ZrSn2GeSe8 (C2/m)

ZrSn2GeSe8 was derived from Sn3GeSe8 (C2/m; itself made from SnSe2 by substitution) by replacing 33.3% of the Sn by Zr in an ordered pattern.

How was it computed?
Structure relaxed by PBE+D3(BJ) in the program GPAW. Also run on that structure: r2SCAN+rVV10 (VASP).

Computing times, on virtual CPUs of a shared server
Method | k-points | One run
PBE+D3(BJ) (GPAW) | 8×5×8 | 7 min on 8 CPUs
r2SCAN+rVV10 (VASP) | 8×5×8 | not given
One run is the wall time to compute the 12-atom cell from scratch, at fixed geometry with those k-points, plus any analysis of its bands, orbitals and charges, which differs between methods.

The density of states is a broadened average over interpolated bands, and can be 20% or more from the value at the Fermi level itself.

What does the calculation predict?
Method | Formation energy (eV/atom) | Volume per atom (Å³) | Density of states within 0.4 eV of E_F (states/eV per atom)
PBE+D3(BJ) | −0.527 | 24.36 | 0.29
r2SCAN+rVV10 | n/a | n/a | 0.22

It has no band gap in PBE+D3(BJ), and the states at the Fermi level are mainly Se p.

What is known of its stability?
Its PBE+D3(BJ) energy of mixing from Sn3GeSe8 and Zr3GeSe8 in the C2/m structure is +20 meV/atom.

Where are the atoms?
data_ZrSn2GeSe8
_symmetry_space_group_name_H-M 'C2/m'
_symmetry_Int_Tables_number 12
_cell_length_a 24.451
_cell_length_b 3.737
_cell_length_c 6.624
_cell_angle_alpha 90
_cell_angle_beta 104.97
_cell_angle_gamma 90
loop_
_atom_site_label
_atom_site_fract_x
_atom_site_fract_y
_atom_site_fract_z
Ge1 0 0 0
Se1 0.8186 0 0.1462
Se2 0.4369 0 0.1
Se3 0.3179 0 0.6485
Se4 0.0653 0 0.3911
Zr1 0 0.5 0.5
Sn1 0.2505 0 0.2509